Relaxed structures: Pb5SnS6

In Pb5SnS6, a fraction x of the S atoms was replaced by Se. Every composition used one cell of 12 atoms with 6 of these sites, and the atoms and the lattice relaxed.

Pb5SnS6 (P2/m), relaxed in HSE06 (VASP):
{"group": "P2/m", "cell": {"a": 7.279, "b": 4.2, "c": 10.292, "beta": 90.0}, "sites": [["Pb", "1a", 0, 0, 0], ["Pb", "2m", 0.3337, 0, 0.6676], ["Pb", "2n", 0.1673, 0.5, 0.3315], ["S", "1c", 0, 0, 0.5], ["S", "1h", 0.5, 0.5, 0.5], ["S", "2m", 0.3374, 0, 0.1624], ["S", "2n", 0.1708, 0.5, 0.8356], ["Sn", "1e", 0.5, 0.5, 0]]}

Pb5SnSeS5 (Pm), relaxed in HSE06 (VASP):
{"group": "Pm", "cell": {"a": 7.354, "b": 4.223, "c": 10.375, "beta": 90.33}, "sites": [["Pb", "1a", 0.0098, 0, 0.0014], ["Pb", "1a", 0.3283, 0, 0.3352], ["Pb", "1a", 0.6667, 0, 0.6663], ["Pb", "1b", 0.1763, 0.5, 0.6643], ["Pb", "1b", 0.8438, 0.5, 0.3329], ["S", "1a", 0.0029, 0, 0.5032], ["S", "1a", 0.342, 0, 0.8316], ["S", "1b", 0.1527, 0.5, 0.1719], ["S", "1b", 0.4861, 0.5, 0.5051], ["S", "1b", 0.8142, 0.5, 0.841], ["Se", "1a", 0.6649, 0, 0.1615], ["Sn", "1b", 0.5122, 0.5, 0.9855]]}

Pb5SnSeS5 (Pm), relaxed in r2SCAN (VASP):
{"group": "Pm", "cell": {"a": 7.359, "b": 4.231, "c": 10.383, "beta": 90.3}, "sites": [["Pb", "1a", 0.0117, 0, 0.9999], ["Pb", "1a", 0.3294, 0, 0.3341], ["Pb", "1a", 0.6683, 0, 0.6651], ["Pb", "1b", 0.1757, 0.5, 0.6652], ["Pb", "1b", 0.8431, 0.5, 0.3335], ["S", "1a", 0.0003, 0, 0.5039], ["S", "1a", 0.3397, 0, 0.8323], ["S", "1b", 0.154, 0.5, 0.172], ["S", "1b", 0.4875, 0.5, 0.5051], ["S", "1b", 0.8158, 0.5, 0.8411], ["Se", "1a", 0.6628, 0, 0.1615], ["Sn", "1b", 0.5119, 0.5, 0.9863]]}

Pb5SnSe4S2 (P2/m), relaxed in PBEsol (GPAW):
{"group": "P2/m", "cell": {"a": 7.353, "b": 4.247, "c": 10.399, "beta": 90.05}, "sites": [["Pb", "1a", 0, 0, 0], ["Pb", "2m", 0.3393, 0, 0.67], ["Pb", "2n", 0.1719, 0.5, 0.3249], ["S", "2m", 0.3379, 0, 0.1579], ["Se", "1c", 0, 0, 0.5], ["Se", "1h", 0.5, 0.5, 0.5], ["Se", "2n", 0.1711, 0.5, 0.8357], ["Sn", "1e", 0.5, 0.5, 0]]}

Pb5SnSe4S2 (P2/m), relaxed in r2SCAN (VASP):
{"group": "P2/m", "cell": {"a": 7.454, "b": 4.306, "c": 10.544, "beta": 90.05}, "sites": [["Pb", "1a", 0, 0, 0], ["Pb", "2m", 0.3392, 0, 0.6701], ["Pb", "2n", 0.1715, 0.5, 0.3256], ["S", "2m", 0.3376, 0, 0.1585], ["Se", "1c", 0, 0, 0.5], ["Se", "1h", 0.5, 0.5, 0.5], ["Se", "2n", 0.1709, 0.5, 0.8357], ["Sn", "1e", 0.5, 0.5, 0]]}

Pb5SnSe5S (Pm), relaxed in HSE06 (VASP):
{"group": "Pm", "cell": {"a": 7.499, "b": 4.311, "c": 10.648, "beta": 90.34}, "sites": [["Pb", "1a", 0.0023, 0, 0.0041], ["Pb", "1a", 0.3337, 0, 0.6703], ["Pb", "1a", 0.6611, 0, 0.3329], ["Pb", "1b", 0.1643, 0.5, 0.3339], ["Pb", "1b", 0.8274, 0.5, 0.6767], ["S", "1a", 0.3462, 0, 0.1528], ["Se", "1a", 0.0059, 0, 0.4891], ["Se", "1a", 0.6698, 0, 0.8333], ["Se", "1b", 0.1711, 0.5, 0.8333], ["Se", "1b", 0.5008, 0.5, 0.4972], ["Se", "1b", 0.8295, 0.5, 0.162], ["Sn", "1b", 0.4879, 0.5, 0.0144]]}

Pb5SnSe5S (Pm), relaxed in PBEsol (GPAW):
{"group": "Pm", "cell": {"a": 7.394, "b": 4.268, "c": 10.454, "beta": 90.05}, "sites": [["Pb", "1a", 0.0062, 0, 0.0033], ["Pb", "1a", 0.3336, 0, 0.6672], ["Pb", "1a", 0.6611, 0, 0.3304], ["Pb", "1b", 0.1713, 0.5, 0.3261], ["Pb", "1b", 0.8326, 0.5, 0.6706], ["S", "1a", 0.3387, 0, 0.1606], ["Se", "1a", 0.0005, 0, 0.4948], ["Se", "1a", 0.6627, 0, 0.841], ["Se", "1b", 0.1708, 0.5, 0.8355], ["Se", "1b", 0.4997, 0.5, 0.4995], ["Se", "1b", 0.8284, 0.5, 0.1639], ["Sn", "1b", 0.4944, 0.5, 0.0071]]}

Pb5SnSe5S (Pm), relaxed in r2SCAN (VASP):
{"group": "Pm", "cell": {"a": 7.508, "b": 4.32, "c": 10.655, "beta": 90.32}, "sites": [["Pb", "1a", 0.0027, 0, 0.0041], ["Pb", "1a", 0.3337, 0, 0.6701], ["Pb", "1a", 0.6611, 0, 0.3328], ["Pb", "1b", 0.1647, 0.5, 0.3335], ["Pb", "1b", 0.8278, 0.5, 0.6766], ["S", "1a", 0.3461, 0, 0.1529], ["Se", "1a", 0.0057, 0, 0.4891], ["Se", "1a", 0.6695, 0, 0.8338], ["Se", "1b", 0.171, 0.5, 0.8336], ["Se", "1b", 0.5006, 0.5, 0.4974], ["Se", "1b", 0.8289, 0.5, 0.162], ["Sn", "1b", 0.4882, 0.5, 0.0141]]}

Pb5SnSe6 (P2/m), relaxed in HSE06 (VASP):
{"group": "P2/m", "cell": {"a": 7.527, "b": 4.343, "c": 10.645, "beta": 90.0}, "sites": [["Pb", "1a", 0, 0, 0], ["Pb", "2m", 0.3336, 0, 0.6672], ["Pb", "2n", 0.167, 0.5, 0.3311], ["Se", "1c", 0, 0, 0.5], ["Se", "1h", 0.5, 0.5, 0.5], ["Se", "2m", 0.3373, 0, 0.1624], ["Se", "2n", 0.1708, 0.5, 0.8355], ["Sn", "1e", 0.5, 0.5, 0]]}

Pb5SnSe6 (P2/m), relaxed in PBEsol (GPAW):
{"group": "P2/m", "cell": {"a": 7.435, "b": 4.291, "c": 10.51, "beta": 90.03}, "sites": [["Pb", "1a", 0, 0, 0], ["Pb", "2m", 0.3334, 0, 0.6669], ["Pb", "2n", 0.1669, 0.5, 0.3306], ["Se", "1c", 0, 0, 0.5], ["Se", "1h", 0.5, 0.5, 0.5], ["Se", "2m", 0.3377, 0, 0.1621], ["Se", "2n", 0.1713, 0.5, 0.8357], ["Sn", "1e", 0.5, 0.5, 0]]}
